Relaxed structures: TiCu4Al

In TiCu4Al, every Ti atom was replaced by Mo or W. Each began in the structure of TiCu4Al, and the atoms and the lattice relaxed within its symmetry.

TiCu4Al (Cmmm), relaxed in optB88-vdW (VASP):
{"group": "Cmmm", "cell": {"a": 4.362, "b": 8.231, "c": 4.354}, "sites": [["Al", "2c", 0, 0.5, 0.5], ["Cu", "4i", 0, 0.3314, 0], ["Cu", "4j", 0, 0.1731, 0.5], ["Ti", "2a", 0, 0, 0]]}

TiCu4Al (Cmmm), relaxed in MS-PBEl (VASP):
{"group": "Cmmm", "cell": {"a": 4.335, "b": 8.121, "c": 4.323}, "sites": [["Al", "2c", 0, 0.5, 0.5], ["Cu", "4i", 0, 0.3312, 0], ["Cu", "4j", 0, 0.1739, 0.5], ["Ti", "2a", 0, 0, 0]]}

MoCu4Al (Cmmm), relaxed in PBEsol (our DFT code):
{"group": "Cmmm", "cell": {"a": 3.693, "b": 10.987, "c": 3.715}, "sites": [["Al", "2c", 0, 0.5, 0.5], ["Cu", "4i", 0, 0.3251, 0], ["Cu", "4j", 0, 0.171, 0.5], ["Mo", "2a", 0, 0, 0]]}

MoCu4Al (Cmmm), relaxed in optB88-vdW (VASP):
{"group": "Cmmm", "cell": {"a": 3.718, "b": 11.298, "c": 3.747}, "sites": [["Al", "2c", 0, 0.5, 0.5], ["Cu", "4i", 0, 0.3255, 0], ["Cu", "4j", 0, 0.1699, 0.5], ["Mo", "2a", 0, 0, 0]]}

MoCu4Al (Cmmm), relaxed in MS-PBEl (VASP):
{"group": "Cmmm", "cell": {"a": 3.72, "b": 10.995, "c": 3.721}, "sites": [["Al", "2c", 0, 0.5, 0.5], ["Cu", "4i", 0, 0.3263, 0], ["Cu", "4j", 0, 0.1718, 0.5], ["Mo", "2a", 0, 0, 0]]}

WCu4Al (Cmmm), relaxed in PBEsol (our DFT code) (doubtful: two programs disagree under PBEsol):
{"group": "Cmmm", "cell": {"a": 3.738, "b": 10.738, "c": 3.763}, "sites": [["Al", "2c", 0, 0.5, 0.5], ["Cu", "4i", 0, 0.3254, 0], ["Cu", "4j", 0, 0.1706, 0.5], ["W", "2a", 0, 0, 0]]}

WCu4Al (Cmmm), relaxed in optB88-vdW (VASP):
{"group": "Cmmm", "cell": {"a": 3.726, "b": 11.202, "c": 3.776}, "sites": [["Al", "2c", 0, 0.5, 0.5], ["Cu", "4i", 0, 0.3256, 0], ["Cu", "4j", 0, 0.1691, 0.5], ["W", "2a", 0, 0, 0]]}

WCu4Al (Cmmm), relaxed in MS-PBEl (VASP):
{"group": "Cmmm", "cell": {"a": 3.785, "b": 10.603, "c": 3.784}, "sites": [["Al", "2c", 0, 0.5, 0.5], ["Cu", "4i", 0, 0.3253, 0], ["Cu", "4j", 0, 0.1702, 0.5], ["W", "2a", 0, 0, 0]]}
